Computed properties of TaNbSi (P3m1)

The starting structure is that of Ta2C (P-3m1), with half of the Ta replaced by Nb and C replaced by Si in one ordered arrangement.

How was it computed?
GPAW relaxed the cell in PBE, with GPAW's PBE PAW data sets, plane waves to 450 eV, Gaussian smearing of 0.1 eV. A copy was also relaxed with the machine-learned potential MACE-MPA-0.

Computing times, on virtual CPUs of a shared server
Method | k-points | One run
PBE (GPAW) | 12×12×7 | 70 s on 2 CPUs
MACE-MPA-0 | n/a | under 1 s on 1 CPU
One run is the wall time to compute the 3-atom cell from scratch, at fixed geometry with those k-points, plus any analysis of its bands, orbitals and charges, which differs between methods.

The density of states is a broadened average over interpolated bands, and can be 20% or more from the value at the Fermi level itself. The Fermi velocity is from interpolated bands, which at times puts it 10 to 20% too low.

Where are the atoms?
The crystal is trigonal (P3m1). Its primitive cell in extended XYZ format, in Å:
3
Lattice="3.3548 0 0 -1.6774 2.9054 0 0 0 5.4579" pbc="T T T"
Si 0 0 5.45
Nb 1.677 0.968 3.787
Ta 0 1.937 1.679

What is known of its stability?
At 0 K, PBE finds no imaginary vibration at the zone centre.

What does the calculation predict?
Property | Method and value
Formation energy (eV/atom) | PBE gives −0.038, MACE-MPA-0 gives −0.018
Volume per atom (Å³) | PBE gives 17.73, MACE-MPA-0 gives 17.24
Bulk modulus (GPa) | PBE gives 161, MACE-MPA-0 gives 149
Density of states at E_F (states/eV per atom) | PBE gives 0.49
Shear modulus (GPa) | PBE gives 38, MACE-MPA-0 gives 27
Debye temperature from elasticity (K) | PBE gives 258, MACE-MPA-0 gives 217
Highest phonon at Γ (cm⁻¹) | PBE gives 415, MACE-MPA-0 gives 304
Mean Fermi velocity (10⁵ m/s) | PBE gives 5.0

It has no band gap in PBE, and the states at the Fermi level are mainly Nb d and Ta d.